Tetragonal Pb2HfNbO6 from first principles

This crystal was built from Pb2HfTiO6 (I4mm) by replacing Ti by Nb.

How was it computed?
PBEsol: plane-wave DFT (GPAW), gave the structure
MACE-MPA-0: machine-learned potential, relaxed for itself

Computing times, on virtual CPUs of a shared server
Method | k-points | One run
PBEsol (GPAW) | 8×8×8 | 2.2 min on 8 CPUs
MACE-MPA-0 | n/a | under 1 s on 1 CPU
One run is the wall time to compute the 10-atom cell from scratch, at fixed geometry with those k-points, plus any analysis of its bands, orbitals and charges, which differs between methods.

The density of states is a broadened average over interpolated bands, and can be 20% or more from the value at the Fermi level itself.

Where are the atoms?
Tetragonal, I4mm (No. 107), with a = 5.789 Å, c = 8.163 Å
O 8c (0.254, 0.254, 0.298), 2a (0, 0, 0.544), 2a (0, 0, 0.034)
Nb 2a (0, 0, 0.784)
Hf 2a (0, 0, 0.283)
Pb 4b (0, 1/2, 0.003)

What is known of its stability?
At 0 K, MACE-MPA-0 finds no imaginary vibration in a supercell of 80 atoms.

What does the calculation predict?
Property | PBEsol | MACE-MPA-0
Formation energy (eV/atom) | −2.279 | −2.394
Volume per atom (Å³) | 13.68 | 14.45
Bulk modulus (GPa) | n/a | 111
Density of states at E_F (states/eV per atom) | 0.40 | n/a

It has no band gap in PBEsol.